Relaxed structures: SnGeSSe

Hydrostatic pressure was applied to SnGeSSe. The atoms and the lattice relaxed at each pressure.

SnGeSSe (Pmmn), relaxed in LDA (VASP):
{"group": "Pmmn", "origin": 2, "cell": {"a": 3.96, "b": 5.617, "c": 7.967}, "sites": [["Ge", "2a", 0.25, 0.25, 0.6333], ["S", "2b", 0.25, 0.75, 0.1406], ["Se", "2b", 0.25, 0.75, 0.6133], ["Sn", "2a", 0.25, 0.25, 0.1228]]}

SnGeSSe (Pmmn), relaxed in BEEF-vdW (VASP) (doubtful: it relaxed to a cell whose proportions differ from the given one's by over 8%):
{"group": "Pmmn", "origin": 2, "cell": {"a": 3.993, "b": 5.877, "c": 8.974}, "sites": [["Ge", "2a", 0.25, 0.25, 0.6528], ["S", "2b", 0.25, 0.75, 0.171], ["Se", "2b", 0.25, 0.75, 0.6352], ["Sn", "2a", 0.25, 0.25, 0.1471]]}

SnGeSSe (Pmmn), relaxed in optB88-vdW (CP2K):
{"group": "Pmmn", "origin": 2, "cell": {"a": 4.073, "b": 5.872, "c": 8.558}, "sites": [["Ge", "2a", 0.25, 0.25, 0.6479], ["S", "2b", 0.25, 0.75, 0.1585], ["Se", "2b", 0.25, 0.75, 0.6257], ["Sn", "2a", 0.25, 0.25, 0.1397]]}

SnGeSSe (Pmmn), at 0.5 GPa, relaxed in PBEsol (our DFT code):
{"group": "Pmmn", "origin": 2, "cell": {"a": 3.973, "b": 5.637, "c": 8.004}, "sites": [["Ge", "2a", 0.25, 0.25, 0.6342], ["S", "2b", 0.25, 0.75, 0.1422], ["Se", "2b", 0.25, 0.75, 0.6134], ["Sn", "2a", 0.25, 0.25, 0.1241]]}

SnGeSSe (Pmmn), at 0.5 GPa, relaxed in LDA (VASP):
{"group": "Pmmn", "origin": 2, "cell": {"a": 3.954, "b": 5.603, "c": 7.941}, "sites": [["Ge", "2a", 0.25, 0.25, 0.633], ["S", "2b", 0.25, 0.75, 0.1402], ["Se", "2b", 0.25, 0.75, 0.6134], ["Sn", "2a", 0.25, 0.25, 0.1222]]}

SnGeSSe (Pmmn), at 0.5 GPa, relaxed in BEEF-vdW (VASP) (doubtful: it relaxed to a cell whose proportions differ from the given one's by over 8%):
{"group": "Pmmn", "origin": 2, "cell": {"a": 4.01, "b": 5.848, "c": 8.752}, "sites": [["Ge", "2a", 0.25, 0.25, 0.6523], ["S", "2b", 0.25, 0.75, 0.1656], ["Se", "2b", 0.25, 0.75, 0.6313], ["Sn", "2a", 0.25, 0.25, 0.1443]]}

SnGeSSe (Pmmn), at 0.5 GPa, relaxed in r2SCAN (GPAW) (doubtful: it relaxed to a cell whose proportions differ from the given one's by over 8%):
{"group": "Pmmn", "origin": 2, "cell": {"a": 3.908, "b": 5.731, "c": 8.797}, "sites": [["Ge", "2a", 0.25, 0.25, 0.6461], ["S", "2b", 0.25, 0.75, 0.1772], ["Se", "2b", 0.25, 0.75, 0.6337], ["Sn", "2a", 0.25, 0.25, 0.1471]]}

SnGeSSe (Pmmn), at 0.5 GPa, relaxed in HSE06 (our DFT code) (doubtful: it relaxed to a cell whose proportions differ from the given one's by over 8%):
{"group": "Pmmn", "origin": 2, "cell": {"a": 3.884, "b": 5.74, "c": 8.914}, "sites": [["Ge", "2a", 0.25, 0.25, 0.6465], ["S", "2b", 0.25, 0.75, 0.1784], ["Se", "2b", 0.25, 0.75, 0.6341], ["Sn", "2a", 0.25, 0.25, 0.15]]}

SnGeSSe (Pmmn), at 0.5 GPa, relaxed in optB88-vdW (CP2K):
{"group": "Pmmn", "origin": 2, "cell": {"a": 4.073, "b": 5.844, "c": 8.447}, "sites": [["Ge", "2a", 0.25, 0.25, 0.646], ["S", "2b", 0.25, 0.75, 0.1547], ["Se", "2b", 0.25, 0.75, 0.6234], ["Sn", "2a", 0.25, 0.25, 0.137]]}

SnGeSSe (Pmmn), at 1 GPa, relaxed in PBEsol (our DFT code):
{"group": "Pmmn", "origin": 2, "cell": {"a": 3.964, "b": 5.623, "c": 7.979}, "sites": [["Ge", "2a", 0.25, 0.25, 0.6343], ["S", "2b", 0.25, 0.75, 0.1422], ["Se", "2b", 0.25, 0.75, 0.6134], ["Sn", "2a", 0.25, 0.25, 0.1238]]}

SnGeSSe (Pmmn), at 1 GPa, relaxed in LDA (VASP):
{"group": "Pmmn", "origin": 2, "cell": {"a": 3.942, "b": 5.591, "c": 7.928}, "sites": [["Ge", "2a", 0.25, 0.25, 0.6323], ["S", "2b", 0.25, 0.75, 0.1401], ["Se", "2b", 0.25, 0.75, 0.6131], ["Sn", "2a", 0.25, 0.25, 0.1219]]}

SnGeSSe (Pmmn), at 1 GPa, relaxed in BEEF-vdW (VASP):
{"group": "Pmmn", "origin": 2, "cell": {"a": 4.016, "b": 5.82, "c": 8.601}, "sites": [["Ge", "2a", 0.25, 0.25, 0.6507], ["S", "2b", 0.25, 0.75, 0.1618], ["Se", "2b", 0.25, 0.75, 0.6285], ["Sn", "2a", 0.25, 0.25, 0.1418]]}

SnGeSSe (Pmmn), at 1 GPa, relaxed in r2SCAN (GPAW):
{"group": "Pmmn", "origin": 2, "cell": {"a": 3.936, "b": 5.708, "c": 8.502}, "sites": [["Ge", "2a", 0.25, 0.25, 0.6465], ["S", "2b", 0.25, 0.75, 0.1677], ["Se", "2b", 0.25, 0.75, 0.6291], ["Sn", "2a", 0.25, 0.25, 0.1422]]}

SnGeSSe (Pmmn), at 1 GPa, relaxed in HSE06 (our DFT code) (doubtful: it relaxed to a cell whose proportions differ from the given one's by over 8%):
{"group": "Pmmn", "origin": 2, "cell": {"a": 3.912, "b": 5.715, "c": 8.624}, "sites": [["Ge", "2a", 0.25, 0.25, 0.6466], ["S", "2b", 0.25, 0.75, 0.1705], ["Se", "2b", 0.25, 0.75, 0.6306], ["Sn", "2a", 0.25, 0.25, 0.1448]]}

SnGeSSe (Pmmn), at 1 GPa, relaxed in optB88-vdW (CP2K):
{"group": "Pmmn", "origin": 2, "cell": {"a": 4.07, "b": 5.818, "c": 8.356}, "sites": [["Ge", "2a", 0.25, 0.25, 0.644], ["S", "2b", 0.25, 0.75, 0.152], ["Se", "2b", 0.25, 0.75, 0.6211], ["Sn", "2a", 0.25, 0.25, 0.1346]]}

SnGeSSe (Pmmn), at 1.5 GPa, relaxed in PBEsol (our DFT code):
{"group": "Pmmn", "origin": 2, "cell": {"a": 3.954, "b": 5.611, "c": 7.965}, "sites": [["Ge", "2a", 0.25, 0.25, 0.6334], ["S", "2b", 0.25, 0.75, 0.1417], ["Se", "2b", 0.25, 0.75, 0.6132], ["Sn", "2a", 0.25, 0.25, 0.1229]]}

SnGeSSe (Pmmn), at 1.5 GPa, relaxed in LDA (VASP):
{"group": "Pmmn", "origin": 2, "cell": {"a": 3.933, "b": 5.578, "c": 7.91}, "sites": [["Ge", "2a", 0.25, 0.25, 0.6319], ["S", "2b", 0.25, 0.75, 0.1399], ["Se", "2b", 0.25, 0.75, 0.613], ["Sn", "2a", 0.25, 0.25, 0.1213]]}

SnGeSSe (Pmmn), at 1.5 GPa, relaxed in BEEF-vdW (VASP):
{"group": "Pmmn", "origin": 2, "cell": {"a": 4.02, "b": 5.792, "c": 8.464}, "sites": [["Ge", "2a", 0.25, 0.25, 0.6487], ["S", "2b", 0.25, 0.75, 0.1582], ["Se", "2b", 0.25, 0.75, 0.6258], ["Sn", "2a", 0.25, 0.25, 0.139]]}

SnGeSSe (Pmmn), at 1.5 GPa, relaxed in r2SCAN (GPAW):
{"group": "Pmmn", "origin": 2, "cell": {"a": 3.951, "b": 5.684, "c": 8.304}, "sites": [["Ge", "2a", 0.25, 0.25, 0.6455], ["S", "2b", 0.25, 0.75, 0.1603], ["Se", "2b", 0.25, 0.75, 0.6252], ["Sn", "2a", 0.25, 0.25, 0.138]]}

SnGeSSe (Pmmn), at 1.5 GPa, relaxed in HSE06 (our DFT code):
{"group": "Pmmn", "origin": 2, "cell": {"a": 3.925, "b": 5.689, "c": 8.41}, "sites": [["Ge", "2a", 0.25, 0.25, 0.6456], ["S", "2b", 0.25, 0.75, 0.1632], ["Se", "2b", 0.25, 0.75, 0.6269], ["Sn", "2a", 0.25, 0.25, 0.1402]]}

SnGeSSe (Pmmn), at 1.5 GPa, relaxed in optB88-vdW (CP2K):
{"group": "Pmmn", "origin": 2, "cell": {"a": 4.066, "b": 5.795, "c": 8.289}, "sites": [["Ge", "2a", 0.25, 0.25, 0.6418], ["S", "2b", 0.25, 0.75, 0.1494], ["Se", "2b", 0.25, 0.75, 0.6191], ["Sn", "2a", 0.25, 0.25, 0.1324]]}
